Relaxed structures: GaN

In GaN, a fraction x of the Ga atoms was replaced by In. Every composition used one cell of 8 atoms with 4 of these sites, and the atoms and the lattice relaxed.

InGa3N4 (Pm-3m), unstable to distortion according to a learned potential, relaxed in PBEsol (VASP):
{"group": "Pm-3m", "cell": {"a": 4.36}, "sites": [["Ga", "3c", 0, 0.5, 0.5], ["In", "1a", 0, 0, 0], ["N", "1b", 0.5, 0.5, 0.5], ["N", "3d", 0, 0, 0.5]]}

In3GaN4 (Pm-3m), unstable to distortion according to a learned potential, relaxed in PBEsol (VASP):
{"group": "Pm-3m", "cell": {"a": 4.569}, "sites": [["Ga", "1b", 0.5, 0.5, 0.5], ["In", "3d", 0, 0, 0.5], ["N", "1a", 0, 0, 0], ["N", "3c", 0, 0.5, 0.5]]}
